Relaxed structures: In4Sb3Bi

Biaxial strain was applied to In4Sb3Bi in the (001) plane. Positive strain is tensile. The atoms and the rest of the lattice relaxed, so that the only stress is the imposed one.

In4Sb3Bi (P-43m), relaxed in LDA+SOC (our DFT code):
{"group": "P-43m", "cell": {"a": 6.503}, "sites": [["Bi", "1a", 0, 0, 0], ["In", "4e", 0.2535, 0.2535, 0.2535], ["Sb", "3c", 0, 0.5, 0.5]]}

In4Sb3Bi (P-43m), relaxed in BEEF-vdW (VASP):
{"group": "P-43m", "cell": {"a": 6.751}, "sites": [["Bi", "1a", 0, 0, 0], ["In", "4e", 0.2535, 0.2535, 0.2535], ["Sb", "3c", 0, 0.5, 0.5]]}

In4Sb3Bi (P-43m), +1.5% biaxial strain in the (001) plane, relaxed in r2SCAN (our DFT code):
{"group": "P-42m", "cell": {"a": 6.707, "c": 6.495}, "sites": [["Bi", "1a", 0, 0, 0], ["In", "4n", 0.2532, 0.2532, 0.2532], ["Sb", "1d", 0.5, 0.5, 0], ["Sb", "2f", 0, 0.5, 0.5]]}

In4Sb3Bi (P-43m), +1.5% biaxial strain in the (001) plane, relaxed in PBEsol (VASP):
{"group": "P-42m", "cell": {"a": 6.67, "c": 6.456}, "sites": [["Bi", "1a", 0, 0, 0], ["In", "4n", 0.2533, 0.2533, 0.2533], ["Sb", "1d", 0.5, 0.5, 0], ["Sb", "2f", 0, 0.5, 0.5]]}

In4Sb3Bi (P-43m), +1.5% biaxial strain in the (001) plane, relaxed in LDA+SOC (our DFT code):
{"group": "P-42m", "cell": {"a": 6.601, "c": 6.391}, "sites": [["Bi", "1a", 0, 0, 0], ["In", "4n", 0.2535, 0.2535, 0.2535], ["Sb", "1d", 0.5, 0.5, 0], ["Sb", "2f", 0, 0.5, 0.5]]}

In4Sb3Bi (P-43m), +1.5% biaxial strain in the (001) plane, relaxed in BEEF-vdW (VASP):
{"group": "P-42m", "cell": {"a": 6.852, "c": 6.639}, "sites": [["Bi", "1a", 0, 0, 0], ["In", "4n", 0.2534, 0.2534, 0.2535], ["Sb", "1d", 0.5, 0.5, 0], ["Sb", "2f", 0, 0.5, 0.5]]}

In4Sb3Bi (P-43m), +3% biaxial strain in the (001) plane, relaxed in r2SCAN (our DFT code):
{"group": "P-42m", "cell": {"a": 6.806, "c": 6.386}, "sites": [["Bi", "1a", 0, 0, 0], ["In", "4n", 0.2532, 0.2532, 0.2532], ["Sb", "1d", 0.5, 0.5, 0], ["Sb", "2f", 0, 0.5, 0.5]]}

In4Sb3Bi (P-43m), +3% biaxial strain in the (001) plane, relaxed in PBEsol (VASP):
{"group": "P-42m", "cell": {"a": 6.769, "c": 6.342}, "sites": [["Bi", "1a", 0, 0, 0], ["In", "4n", 0.2533, 0.2533, 0.2532], ["Sb", "1d", 0.5, 0.5, 0], ["Sb", "2f", 0, 0.5, 0.5]]}

In4Sb3Bi (P-43m), +3% biaxial strain in the (001) plane, relaxed in LDA+SOC (our DFT code):
{"group": "P-42m", "cell": {"a": 6.698, "c": 6.276}, "sites": [["Bi", "1a", 0, 0, 0], ["In", "4n", 0.2536, 0.2536, 0.2534], ["Sb", "1d", 0.5, 0.5, 0], ["Sb", "2f", 0, 0.5, 0.5]]}

In4Sb3Bi (P-43m), +3% biaxial strain in the (001) plane, relaxed in BEEF-vdW (VASP):
{"group": "P-42m", "cell": {"a": 6.954, "c": 6.532}, "sites": [["Bi", "1a", 0, 0, 0], ["In", "4n", 0.2535, 0.2535, 0.2535], ["Sb", "1d", 0.5, 0.5, 0], ["Sb", "2f", 0, 0.5, 0.5]]}

In4Sb3Bi (P-43m), +4.5% biaxial strain in the (001) plane, relaxed in r2SCAN (our DFT code):
{"group": "P-42m", "cell": {"a": 6.905, "c": 6.274}, "sites": [["Bi", "1a", 0, 0, 0], ["In", "4n", 0.2532, 0.2532, 0.2532], ["Sb", "1d", 0.5, 0.5, 0], ["Sb", "2f", 0, 0.5, 0.5]]}

In4Sb3Bi (P-43m), +4.5% biaxial strain in the (001) plane, relaxed in PBEsol (VASP):
{"group": "P-42m", "cell": {"a": 6.868, "c": 6.224}, "sites": [["Bi", "1a", 0, 0, 0], ["In", "4n", 0.2533, 0.2533, 0.2532], ["Sb", "1d", 0.5, 0.5, 0], ["Sb", "2f", 0, 0.5, 0.5]]}

In4Sb3Bi (P-43m), +4.5% biaxial strain in the (001) plane, relaxed in LDA+SOC (our DFT code):
{"group": "P-42m", "cell": {"a": 6.796, "c": 6.157}, "sites": [["Bi", "1a", 0, 0, 0], ["In", "4n", 0.2536, 0.2536, 0.2534], ["Sb", "1d", 0.5, 0.5, 0], ["Sb", "2f", 0, 0.5, 0.5]]}

In4Sb3Bi (P-43m), +4.5% biaxial strain in the (001) plane, relaxed in BEEF-vdW (VASP):
{"group": "P-42m", "cell": {"a": 7.055, "c": 6.422}, "sites": [["Bi", "1a", 0, 0, 0], ["In", "4n", 0.2535, 0.2535, 0.2534], ["Sb", "1d", 0.5, 0.5, 0], ["Sb", "2f", 0, 0.5, 0.5]]}

In4Sb3Bi (P-43m), +4.5% biaxial strain in the (001) plane, other dimensions held, relaxed in r2SCAN (our DFT code):
{"group": "P-42m", "cell": {"a": 6.905, "c": 6.608}, "sites": [["Bi", "1a", 0, 0, 0], ["In", "4n", 0.2532, 0.2532, 0.2531], ["Sb", "1d", 0.5, 0.5, 0], ["Sb", "2f", 0, 0.5, 0.5]]}

In4Sb3Bi (P-43m), +4.5% biaxial strain in the (001) plane, other dimensions held, relaxed in PBEsol (VASP):
{"group": "P-42m", "cell": {"a": 6.868, "c": 6.572}, "sites": [["Bi", "1a", 0, 0, 0], ["In", "4n", 0.2532, 0.2532, 0.2532], ["Sb", "1d", 0.5, 0.5, 0], ["Sb", "2f", 0, 0.5, 0.5]]}

In4Sb3Bi (P-43m), +4.5% biaxial strain in the (001) plane, other dimensions held, relaxed in LDA+SOC (our DFT code):
{"group": "P-42m", "cell": {"a": 6.796, "c": 6.503}, "sites": [["Bi", "1a", 0, 0, 0], ["In", "4n", 0.2537, 0.2537, 0.2535], ["Sb", "1d", 0.5, 0.5, 0], ["Sb", "2f", 0, 0.5, 0.5]]}

In4Sb3Bi (P-43m), +4.5% biaxial strain in the (001) plane, other dimensions held, relaxed in BEEF-vdW (VASP):
{"group": "P-42m", "cell": {"a": 7.055, "c": 6.751}, "sites": [["Bi", "1a", 0, 0, 0], ["In", "4n", 0.2534, 0.2534, 0.2533], ["Sb", "1d", 0.5, 0.5, 0], ["Sb", "2f", 0, 0.5, 0.5]]}
